SrIr3Zn2 (P6/mmm)

This crystal was modelled from SrIr3Ga2 (P6/mmm) by replacing Ga by Zn.

How was it computed?
VASP relaxed the cell in r2SCAN, with PBE PAW potentials (Zn, Sr_sv, Ir), a 450 eV cutoff, Gaussian smearing of 0.1 eV. That geometry also served for SCAN+rVV10 (VASP). A copy was also relaxed with PBEsol (VASP) and the machine-learned potential SevenNet-0.

Computing times, on virtual CPUs of a shared Intel Xeon server
Method | k-points | One run
r2SCAN (VASP) | 7×7×9 | 3.8 min on 1 CPU
PBEsol (VASP) | 7×7×9 | 59 s on 1 CPU
SCAN+rVV10 (VASP) | 7×7×9 | 6.7 min on 1 CPU
SevenNet-0 | n/a | under 1 s on 1 CPU
One run is the wall time to compute the 6-atom cell from scratch, at fixed geometry with those k-points, plus any analysis of its bands, orbitals and charges, which differs between methods.

SCAN+rVV10 is the meta-GGA SCAN with nonlocal correlation for dispersion forces. The density of states is a broadened average over interpolated bands, and can be 20% or more from the value at the Fermi level itself.

Where are the atoms?
data_SrIr3Zn2
_symmetry_space_group_name_H-M 'P6/mmm'
_symmetry_Int_Tables_number 191
_cell_length_a 5.465
_cell_length_b 5.465
_cell_length_c 4.067
_cell_angle_alpha 90
_cell_angle_beta 90
_cell_angle_gamma 120
loop_
_atom_site_label
_atom_site_fract_x
_atom_site_fract_y
_atom_site_fract_z
Zn1 0.3333 0.6667 0
Sr1 0 0 0
Ir1 0 0.5 0.5

What does the calculation predict?
Formation energy (eV/atom): r2SCAN gives −0.312, PBEsol gives −0.201, SevenNet-0 gives −0.219
Volume per atom (Å³): r2SCAN gives 17.54, PBEsol gives 17.23, SevenNet-0 gives 18.09
Bulk modulus (GPa): SevenNet-0 gives 144
Density of states at E_F (states/eV per atom): r2SCAN gives 1.02, PBEsol gives 1.10, SCAN+rVV10 gives 1.11
Highest phonon at Γ (cm⁻¹): PBEsol gives 279, SevenNet-0 gives 196

It has no band gap in r2SCAN, and the states at the Fermi level are mainly Ir d.

What is known of its stability?
At 0 K, PBEsol finds it unstable, with imaginary vibration at the zone centre (down to 62i cm⁻¹).